Magnetic moments of ErNi4Ge12 (Im-3)

The starting structure is that of EuPt4Ge12 (Im-3), with Eu replaced by Er, and Pt replaced by Ni.

VASP relaxed the atoms and the lattice in PBE, with PBE PAW potentials (Ni_pv, Ge_d, Er_3), a 520 eV cutoff, Gaussian smearing of 0.1 eV and 5×5×5 k-points along the computed cell's own vectors. The spins are collinear and spin–orbit coupling is left out, so no moment has an orbital part. An atom's moment is the part within a sphere round it, so the atoms' moments needn't add up to the cell's.

Computing times, on virtual CPUs of a shared Intel Xeon server
Method | k-points | Work | Runs | Total CPU time
PBE (VASP) | 5×5×5 | 1 cell of 17 atoms, relaxed | 4 | 2.1 h
A total includes any relaxation, mostly from another method's geometry, and further runs for band edges, spin states, other properties or references, whose cells and meshes can differ.

The 4f electrons of Er are frozen in the core, as in Er³⁺, so no computed moment includes theirs. By Hund's rules the free ion has 9 μB, from spin and orbit together, and a crystal's field can lower that. The PBE formation energy is against the pure elements, each relaxed by the same method, and has no fitted corrections. In a test on known compounds, such values lay typically 0.05 eV per atom from measured enthalpies, and over 0.18 in one case of ten. It doesn't show whether the crystal is stable against other compounds.

The crystal is cubic (Im-3). Its 17-atom cell in fractional coordinates:
a, b, c = 7.259, 7.259, 7.259 Å; α, β, γ = 109.47°, 109.47°, 109.47°
Ni 0.5 0 0
Ni 0 0.5 0
Ni 0 0 0.5
Ni 0.5 0.5 0.5
Ge 0.3459 0.5066 0.1607
Ge 0.6541 0.8149 0.1607
Ge 0.8393 0.3459 0.1851
Ge 0.5066 0.1607 0.3459
Ge 0.1851 0.8393 0.3459
Ge 0.8393 0.6541 0.4934
Ge 0.1607 0.3459 0.5066
Ge 0.8149 0.1607 0.6541
Ge 0.4934 0.8393 0.6541
Ge 0.1607 0.6541 0.8149
Ge 0.3459 0.1851 0.8393
Ge 0.6541 0.4934 0.8393
Er 0 0 0

Spin moments in μB, without the 4f electrons of Er, in the same order of atoms:
PBE: 0.00 0.00 0.00 0.00 0.00 0.00 0.00 0.00 0.00 0.00 0.00 0.00 0.00 0.00 0.00 0.00 0.00

Property | Method and value
Net spin moment of the 17-atom cell, without the 4f electrons of Er | PBE gives 0.00 μB
Formation energy | PBE gives −0.177 eV/atom
Volume | PBE gives 17.32 Å³ per atom

In PBE the state given has no atom with a moment of 0.1 μB or more, and no gap or one of under 0.1 eV. Its spins started with sizes of 1.5 μB on Ni. The crystal was first relaxed from a start with parallel spins, and two other patterns of signs were then tried at that geometry. Both ended with much the same moments as the first. An order that wasn't tried may lie lower. The relaxation kept the symmetry of the atoms and their starting spins. Any distortions of under 0.02 Å were then averaged out.